Relaxed structures: BaCl2

Biaxial strain was applied to BaCl2 in the (100) plane. Positive strain is tensile. The atoms and the rest of the lattice relaxed, so that the only stress is the imposed one.

BaCl2 (Pnma), relaxed in PBEsol+D3(BJ) (GPAW):
{"group": "Pnma", "cell": {"a": 7.643, "b": 4.616, "c": 9.279}, "sites": [["Ba", "4c", 0.2477, 0.25, 0.8795], ["Cl", "4c", 0.0327, 0.25, 0.1731], ["Cl", "4c", 0.1438, 0.25, 0.5679]]}

BaCl2 (Pnma), -0.75% biaxial strain in the (100) plane, relaxed in PBEsol (VASP):
{"group": "Pnma", "cell": {"a": 7.819, "b": 4.64, "c": 9.261}, "sites": [["Ba", "4c", 0.2489, 0.25, 0.8811], ["Cl", "4c", 0.03, 0.25, 0.1696], ["Cl", "4c", 0.141, 0.25, 0.569]]}

BaCl2 (Pnma), -1.5% biaxial strain in the (100) plane, relaxed in PBEsol (VASP):
{"group": "Pnma", "cell": {"a": 7.878, "b": 4.605, "c": 9.191}, "sites": [["Ba", "4c", 0.2495, 0.25, 0.8799], ["Cl", "4c", 0.031, 0.25, 0.1693], ["Cl", "4c", 0.1393, 0.25, 0.5683]]}

BaCl2 (Pnma), -2.25% biaxial strain in the (100) plane, relaxed in PBEsol (VASP):
{"group": "Pnma", "cell": {"a": 7.94, "b": 4.57, "c": 9.121}, "sites": [["Ba", "4c", 0.2499, 0.75, 0.3788], ["Cl", "4c", 0.0323, 0.25, 0.1691], ["Cl", "4c", 0.1377, 0.25, 0.5677]]}

BaCl2 (Pnma), -2.25% biaxial strain in the (100) plane, relaxed in PBEsol+D3(BJ) (GPAW):
{"group": "Pnma", "cell": {"a": 7.84, "b": 4.512, "c": 9.07}, "sites": [["Ba", "4c", 0.2494, 0.25, 0.8767], ["Cl", "4c", 0.0347, 0.25, 0.1707], ["Cl", "4c", 0.1375, 0.25, 0.5666]]}

BaCl2 (Pnma), -2.25% biaxial strain in the (100) plane, other dimensions held, relaxed in PBEsol (VASP):
{"group": "Pnma", "cell": {"a": 7.761, "b": 4.57, "c": 9.121}, "sites": [["Ba", "4c", 0.2489, 0.25, 0.8787], ["Cl", "4c", 0.0329, 0.25, 0.1714], ["Cl", "4c", 0.1401, 0.25, 0.5671]]}
